Relaxed structures: Ir2PtNi

In Ir2PtNi, every Ni atom was replaced by Cu or Pd. Each began in the structure of Ir2PtNi, and the atoms and the lattice relaxed within its symmetry.

Ir2PtNi (P4/mmm), relaxed in rVV10 (our DFT code):
{"group": "P4/mmm", "cell": {"a": 2.766, "c": 7.461}, "sites": [["Ir", "2h", 0.5, 0.5, 0.2702], ["Ni", "1b", 0, 0, 0.5], ["Pt", "1a", 0, 0, 0]]}

Ir2PtNi (P4/mmm), relaxed in r2SCAN+rVV10 (our DFT code):
{"group": "P4/mmm", "cell": {"a": 2.712, "c": 7.295}, "sites": [["Ir", "2h", 0.5, 0.5, 0.2706], ["Ni", "1b", 0, 0, 0.5], ["Pt", "1a", 0, 0, 0]]}

Ir2PtNi (P4/mmm), relaxed in mBEEF (VASP):
{"group": "P4/mmm", "cell": {"a": 2.684, "c": 7.242}, "sites": [["Ir", "2h", 0.5, 0.5, 0.2681], ["Ni", "1b", 0, 0, 0.5], ["Pt", "1a", 0, 0, 0]]}

Ir2PtNi (P4/mmm), relaxed in HSE06 (our DFT code):
{"group": "P4/mmm", "cell": {"a": 2.72, "c": 7.227}, "sites": [["Ir", "2h", 0.5, 0.5, 0.271], ["Ni", "1b", 0, 0, 0.5], ["Pt", "1a", 0, 0, 0]]}

Ir2PtCu (P4/mmm), relaxed in r2SCAN (our DFT code):
{"group": "P4/mmm", "cell": {"a": 2.738, "c": 7.391}, "sites": [["Cu", "1b", 0, 0, 0.5], ["Ir", "2h", 0.5, 0.5, 0.2591], ["Pt", "1a", 0, 0, 0]]}

Ir2PtCu (P4/mmm), relaxed in PBEsol (VASP):
{"group": "P4/mmm", "cell": {"a": 2.726, "c": 7.373}, "sites": [["Cu", "1b", 0, 0, 0.5], ["Ir", "2h", 0.5, 0.5, 0.2589], ["Pt", "1a", 0, 0, 0]]}

Ir2PtCu (P4/mmm), relaxed in rVV10 (our DFT code):
{"group": "P4/mmm", "cell": {"a": 2.786, "c": 7.522}, "sites": [["Cu", "1b", 0, 0, 0.5], ["Ir", "2h", 0.5, 0.5, 0.2598], ["Pt", "1a", 0, 0, 0]]}

Ir2PtCu (P4/mmm), relaxed in r2SCAN+rVV10 (our DFT code):
{"group": "P4/mmm", "cell": {"a": 2.731, "c": 7.357}, "sites": [["Cu", "1b", 0, 0, 0.5], ["Ir", "2h", 0.5, 0.5, 0.2597], ["Pt", "1a", 0, 0, 0]]}

Ir2PtCu (P4/mmm), relaxed in mBEEF (VASP):
{"group": "P4/mmm", "cell": {"a": 2.695, "c": 7.342}, "sites": [["Cu", "1b", 0, 0, 0.5], ["Ir", "2h", 0.5, 0.5, 0.256], ["Pt", "1a", 0, 0, 0]]}

Ir2PtCu (P4/mmm), relaxed in HSE06 (our DFT code):
{"group": "P4/mmm", "cell": {"a": 2.743, "c": 7.327}, "sites": [["Cu", "1b", 0, 0, 0.5], ["Ir", "2h", 0.5, 0.5, 0.255], ["Pt", "1a", 0, 0, 0]]}

Ir2PtPd (P4/mmm), relaxed in PBEsol (VASP):
{"group": "P4/mmm", "cell": {"a": 2.739, "c": 7.67}, "sites": [["Ir", "2h", 0.5, 0.5, 0.2496], ["Pd", "1b", 0, 0, 0.5], ["Pt", "1a", 0, 0, 0]]}

Ir2PtPd (P4/mmm), relaxed in rVV10 (our DFT code):
{"group": "P4/mmm", "cell": {"a": 2.8, "c": 7.846}, "sites": [["Ir", "2h", 0.5, 0.5, 0.2493], ["Pd", "1b", 0, 0, 0.5], ["Pt", "1a", 0, 0, 0]]}

Ir2PtPd (P4/mmm), relaxed in r2SCAN+rVV10 (our DFT code):
{"group": "P4/mmm", "cell": {"a": 2.744, "c": 7.678}, "sites": [["Ir", "2h", 0.5, 0.5, 0.2492], ["Pd", "1b", 0, 0, 0.5], ["Pt", "1a", 0, 0, 0]]}

Ir2PtPd (P4/mmm), relaxed in mBEEF (VASP):
{"group": "P4/mmm", "cell": {"a": 2.719, "c": 7.596}, "sites": [["Ir", "2h", 0.5, 0.5, 0.248], ["Pd", "1b", 0, 0, 0.5], ["Pt", "1a", 0, 0, 0]]}

Ir2PtPd (P4/mmm), relaxed in HSE06 (our DFT code):
{"group": "P4/mmm", "cell": {"a": 2.757, "c": 7.593}, "sites": [["Ir", "2h", 0.5, 0.5, 0.2477], ["Pd", "1b", 0, 0, 0.5], ["Pt", "1a", 0, 0, 0]]}

Ir2PtPd (P4/mmm), held on the lattice of Ir2PtNi, relaxed in r2SCAN (our DFT code):
{"group": "P4/mmm", "cell": {"a": 2.72, "c": 7.322}, "sites": [["Ir", "2h", 0.5, 0.5, 0.2507], ["Pd", "1b", 0, 0, 0.5], ["Pt", "1a", 0, 0, 0]]}

Ir2PtPd (P4/mmm), held on the lattice of Ir2PtNi, relaxed in PBEsol (VASP):
{"group": "P4/mmm", "cell": {"a": 2.708, "c": 7.306}, "sites": [["Ir", "2h", 0.5, 0.5, 0.2513], ["Pd", "1b", 0, 0, 0.5], ["Pt", "1a", 0, 0, 0]]}

Ir2PtPd (P4/mmm), held on the lattice of Ir2PtNi, relaxed in rVV10 (our DFT code):
{"group": "P4/mmm", "cell": {"a": 2.766, "c": 7.461}, "sites": [["Ir", "2h", 0.5, 0.5, 0.2509], ["Pd", "1b", 0, 0, 0.5], ["Pt", "1a", 0, 0, 0]]}

Ir2PtPd (P4/mmm), held on the lattice of Ir2PtNi, relaxed in r2SCAN+rVV10 (our DFT code):
{"group": "P4/mmm", "cell": {"a": 2.712, "c": 7.295}, "sites": [["Ir", "2h", 0.5, 0.5, 0.2509], ["Pd", "1b", 0, 0, 0.5], ["Pt", "1a", 0, 0, 0]]}

Ir2PtPd (P4/mmm), held on the lattice of Ir2PtNi, relaxed in mBEEF (VASP):
{"group": "P4/mmm", "cell": {"a": 2.684, "c": 7.242}, "sites": [["Ir", "2h", 0.5, 0.5, 0.2501], ["Pd", "1b", 0, 0, 0.5], ["Pt", "1a", 0, 0, 0]]}

Ir2PtPd (P4/mmm), held on the lattice of Ir2PtNi, relaxed in HSE06 (our DFT code):
{"group": "P4/mmm", "cell": {"a": 2.719, "c": 7.229}, "sites": [["Ir", "2h", 0.5, 0.5, 0.25], ["Pd", "1b", 0, 0, 0.5], ["Pt", "1a", 0, 0, 0]]}
